Relaxed structures: BiSbSeTe2

In BiSbSeTe2, every Sb atom was replaced by P, Ga or As. Each began in the structure of BiSbSeTe2, and the atoms and the lattice relaxed within its symmetry.

BiAsSeTe2 (R3m), held on the lattice of BiSbSeTe2, relaxed in PBE+D3(BJ) (VASP):
{"group": "R3m", "cell": {"a": 4.244, "c": 29.507}, "sites": [["As", "3a", 0, 0, 0.3936], ["Bi", "3a", 0, 0, 0.6091], ["Se", "3a", 0, 0, 0.0058], ["Te", "3a", 0, 0, 0.2135], ["Te", "3a", 0, 0, 0.7779]]}
